Relaxed structures: Ba2Pt6AlP

Films of Ba2Pt6AlP with (11-20) faces were cut to different thicknesses. Each has the bulk's composition, and bare surfaces. Indices refer to the conventional cell of the ordered crystal (R-3m). The in-plane lattice was held at the bulk's, and all atoms relaxed.

Ba2Pt6AlP (R-3m), relaxed in PBEsol:
{"group": "R-3m", "cell": {"a": 6.517, "c": 16.845}, "sites": [["Al", "3a", 0, 0, 0], ["Ba", "6c", 0, 0, 0.2916], ["P", "3b", 0, 0, 0.5], ["Pt", "18h", 0.0587, 0.5294, 0.7848]]}

The (11-20) surface of Ba2Pt6AlP (R-3m), 6.5 Å film, relaxed in r2SCAN:
20
Lattice="9.4555 -0.053 0 -0.3573 6.8152 0 0 0 18.9475" pbc="T T F"
Pt 5.126 1.221 6.636
Pt 3.972 5.541 6.636
Ba 2.071 0.613 7.781
Pt 7.028 2.755 7.829
Al 4.549 3.381 7.809
Pt 2.07 4.007 7.829
Ba 7.027 6.149 7.781
P -0.179 3.408 7.886
Pt 5.138 1.351 9.242
Pt 3.96 5.411 9.242
Pt 8.867 1.977 9.705
Pt 0.231 4.785 9.705
Al 0 0 11.139
P 4.728 -0.027 11.062
Pt 6.976 0.573 11.119
Pt 2.122 6.189 11.119
Ba 2.478 2.768 11.167
Ba 6.62 3.994 11.167
Pt 8.879 2.107 12.312
Pt 0.22 4.655 12.312

The (11-20) surface of Ba2Pt6AlP (R-3m), 6.5 Å film, relaxed in PBEsol:
20
Lattice="9.3893 -0.0175 0 -0.3296 6.7511 0 0 0 18.9475" pbc="T T F"
Pt 5.105 1.217 6.645
Pt 3.954 5.517 6.645
Ba 2.069 0.618 7.82
Pt 6.994 2.737 7.83
Al 4.53 3.367 7.8
Pt 2.065 3.997 7.83
Ba 6.991 6.116 7.82
P -0.165 3.376 7.875
Pt 5.108 1.35 9.244
Pt 3.951 5.384 9.244
Pt 8.811 1.999 9.703
Pt 0.249 4.734 9.703
Al 0 0 11.147
P 4.695 -0.009 11.073
Pt 6.925 0.613 11.118
Ba 2.461 2.749 11.127
Ba 6.599 3.984 11.127
Pt 2.135 6.121 11.118
Pt 8.814 2.132 12.303
Pt 0.246 4.601 12.303

The (11-20) surface of Ba2Pt6AlP (R-3m), 9.8 Å film, relaxed in r2SCAN:
30
Lattice="9.4555 -0.053 0 -0.3573 6.8152 0 0 0 22.2104" pbc="T T F"
Pt 5.128 1.216 6.61
Pt 3.97 5.546 6.61
Ba 2.066 0.636 7.746
Ba 7.032 6.127 7.746
Al 4.549 3.381 7.763
Pt 7.027 2.754 7.87
P -0.179 3.408 7.903
Pt 2.071 4.008 7.87
Pt 5.156 1.316 9.208
Pt 3.943 5.446 9.208
Pt 8.885 1.977 9.75
Pt 0.213 4.785 9.75
Al 0 0 11.105
P 4.728 -0.027 11.105
Pt 7.016 0.588 11.105
Ba 2.575 2.851 11.105
Ba 6.523 3.911 11.105
Pt 2.082 6.174 11.105
Pt 8.885 1.977 12.46
Pt 0.213 4.785 12.46
Pt 5.156 1.316 13.003
Pt 3.943 5.446 13.003
Pt 7.027 2.754 14.34
P -0.179 3.408 14.308
Pt 2.071 4.008 14.34
Al 4.549 3.381 14.447
Ba 2.066 0.636 14.465
Ba 7.032 6.127 14.465
Pt 5.128 1.216 15.6
Pt 3.97 5.546 15.6

The (11-20) surface of Ba2Pt6AlP (R-3m), 9.8 Å film, relaxed in PBEsol:
30
Lattice="9.3893 -0.0175 0 -0.3296 6.7511 0 0 0 22.2104" pbc="T T F"
Pt 5.108 1.214 6.621
Pt 3.951 5.519 6.621
Ba 2.067 0.651 7.791
Al 4.53 3.367 7.763
Ba 6.993 6.083 7.791
Pt 6.997 2.731 7.873
P -0.165 3.376 7.894
Pt 2.063 4.003 7.873
Pt 5.131 1.317 9.214
Pt 3.928 5.417 9.214
Pt 8.825 2.014 9.761
Pt 0.235 4.72 9.761
Al 0 0 11.105
P 4.695 -0.009 11.105
Pt 6.968 0.624 11.105
Ba 2.581 2.84 11.105
Ba 6.479 3.893 11.105
Pt 2.092 6.11 11.105
Pt 8.825 2.014 12.45
Pt 0.235 4.72 12.45
Pt 5.131 1.317 12.996
Pt 3.928 5.417 12.996
Pt 6.997 2.731 14.338
P -0.165 3.376 14.316
Pt 2.063 4.003 14.338
Ba 2.067 0.651 14.419
Al 4.53 3.367 14.447
Ba 6.993 6.083 14.419
Pt 5.108 1.214 15.589
Pt 3.951 5.519 15.589

The (11-20) surface of Ba2Pt6AlP (R-3m), 13.1 Å film, relaxed in r2SCAN:
40
Lattice="9.4555 -0.053 0 -0.3573 6.8152 0 0 0 25.4732" pbc="T T F"
Pt 5.133 1.213 6.617
Pt 3.965 5.549 6.617
Ba 2.084 0.637 7.735
Ba 7.015 6.126 7.735
Al 4.549 3.381 7.786
Pt 7.041 2.734 7.853
P -0.179 3.408 7.908
Pt 2.058 4.029 7.853
Pt 5.127 1.341 9.226
Pt 3.971 5.421 9.226
Pt 8.892 1.991 9.753
Pt 0.206 4.771 9.753
Al 0 0 11.103
P 4.728 -0.027 11.087
Pt 7.021 0.588 11.115
Ba 2.598 2.84 11.087
Ba 6.5 3.922 11.087
Pt 2.077 6.174 11.115
Pt 8.862 2.027 12.441
Pt 0.236 4.735 12.441
Pt 5.143 1.301 13.032
Pt 3.955 5.461 13.032
Ba 1.951 0.541 14.386
Pt 6.984 2.74 14.358
P -0.179 3.408 14.386
Al 4.549 3.381 14.371
Pt 2.114 4.022 14.358
Ba 7.147 6.221 14.386
Pt 5.112 1.337 15.72
Pt 3.986 5.425 15.72
Pt 8.878 1.987 16.248
Pt 0.22 4.775 16.248
P 4.728 -0.027 17.565
Pt 6.964 0.594 17.62
Pt 2.134 6.168 17.62
Al 0 0 17.687
Ba 2.465 2.745 17.738
Ba 6.633 4.018 17.738
Pt 8.872 2.115 18.856
Pt 0.227 4.647 18.856

The (11-20) surface of Ba2Pt6AlP (R-3m), 13.1 Å film, relaxed in PBEsol:
40
Lattice="9.3893 -0.0175 0 -0.3296 6.7511 0 0 0 25.4732" pbc="T T F"
Pt 5.114 1.212 6.637
Pt 3.946 5.522 6.637
Ba 2.083 0.649 7.791
Al 4.53 3.367 7.791
Ba 6.977 6.085 7.791
Pt 7.008 2.716 7.867
P -0.165 3.376 7.907
Pt 2.051 4.017 7.867
Pt 5.105 1.343 9.238
Pt 3.955 5.39 9.238
Pt 8.833 2.024 9.771
Pt 0.227 4.71 9.771
Al 0 0 11.115
P 4.695 -0.009 11.092
Pt 6.97 0.626 11.118
Ba 2.597 2.82 11.097
Ba 6.462 3.913 11.097
Pt 2.09 6.108 11.118
Pt 8.796 2.054 12.443
Pt 0.263 4.68 12.443
Pt 5.123 1.295 13.03
Pt 3.937 5.438 13.03
Ba 1.932 0.546 14.376
Pt 6.949 2.724 14.355
P -0.165 3.376 14.381
Al 4.53 3.367 14.358
Pt 2.111 4.01 14.355
Ba 7.127 6.187 14.376
Pt 5.086 1.325 15.702
Pt 3.973 5.408 15.702
Pt 8.815 2.006 16.235
Pt 0.245 4.728 16.235
P 4.695 -0.009 17.566
Pt 6.911 0.633 17.606
Pt 2.149 6.101 17.606
Al 0 0 17.682
Ba 2.447 2.718 17.682
Ba 6.613 4.015 17.682
Pt 8.806 2.138 18.836
Pt 0.254 4.596 18.836
